Relaxed structures: InGaAlN3

One point defect at a time was put into InGaAlN3: N vacancy (next to 3 Al and 1 In); Al vacancy (site 2 of 2); In vacancy (site 2 of 2). The perfect cell has 36 atoms. Its lattice was held, and the atoms relaxed.

A neutral N vacancy (next to 3 Al and 1 In) in InGaAlN3 (P3m1), 36-atom cell, spin-polarized, relaxed in PBE (VASP):
{"group": "P31m", "cell": {"a": 5.714, "c": 16.242}, "sites": [["Al", "3c", 0, 0.3272, 0.4986], ["Al", "3c", 0, 0.3666, 0.8353], ["Ga", "1a", 0, 0, 0.3409], ["Ga", "1a", 0, 0, 0.9915], ["Ga", "2b", "1/3", "2/3", 0.3428], ["Ga", "2b", "1/3", "2/3", 0.9931], ["In", "1a", 0, 0, 0.6877], ["In", "2b", "1/3", "2/3", 0.6611], ["In", "3c", 0, 0.3328, 0.1676], ["N", "1a", 0, 0, 0.1105], ["N", "1a", 0, 0, 0.4618], ["N", "2b", "1/3", "2/3", 0.1113], ["N", "2b", "1/3", "2/3", 0.4653], ["N", "2b", "1/3", "2/3", 0.7997], ["N", "3c", 0, 0.3169, 0.6146], ["N", "3c", 0, 0.3323, 0.9503], ["N", "3c", 0, 0.3342, 0.3029]]}

A neutral Al vacancy (site 2 of 2) in InGaAlN3 (P3m1), 36-atom cell, spin-polarized, relaxed in PBE (VASP):
{"group": "P31m", "cell": {"a": 5.714, "c": 16.242}, "sites": [["Al", "1a", 0, 0, 0.4976], ["Al", "2b", "1/3", "2/3", 0.4954], ["Al", "2b", "1/3", "2/3", 0.8387], ["Ga", "3c", 0, 0.6612, 0.9932], ["Ga", "3c", 0, 0.6683, 0.3412], ["In", "1a", 0, 0, 0.1665], ["In", "2b", "1/3", "2/3", 0.1686], ["In", "3c", 0, 0.6625, 0.668], ["N", "1a", 0, 0, 0.3013], ["N", "1a", 0, 0, 0.6148], ["N", "1a", 0, 0, 0.97], ["N", "2b", "1/3", "2/3", 0.303], ["N", "2b", "1/3", "2/3", 0.6096], ["N", "2b", "1/3", "2/3", 0.9555], ["N", "3c", 0, 0.5857, 0.7956], ["N", "3c", 0, 0.6644, 0.1137], ["N", "3c", 0, 0.6685, 0.4619]]}

A neutral In vacancy (site 2 of 2) in InGaAlN3 (P3m1), 36-atom cell, spin-polarized, relaxed in PBE (VASP):
{"group": "P31m", "cell": {"a": 5.714, "c": 16.242}, "sites": [["Al", "3c", 0, 0.3295, 0.4957], ["Al", "3c", 0, 0.3334, 0.8368], ["Ga", "1a", 0, 0, 0.3399], ["Ga", "1a", 0, 0, 0.9914], ["Ga", "2b", "1/3", "2/3", 0.3405], ["Ga", "2b", "1/3", "2/3", 0.9929], ["In", "2b", "1/3", "2/3", 0.6697], ["In", "3c", 0, 0.3328, 0.1667], ["N", "1a", 0, 0, 0.112], ["N", "1a", 0, 0, 0.461], ["N", "1a", 0, 0, 0.8144], ["N", "2b", "1/3", "2/3", 0.1128], ["N", "2b", "1/3", "2/3", 0.4619], ["N", "2b", "1/3", "2/3", 0.8039], ["N", "3c", 0, 0.3335, 0.3018], ["N", "3c", 0, 0.3352, 0.9547], ["N", "3c", 0, 0.3372, 0.6112]]}
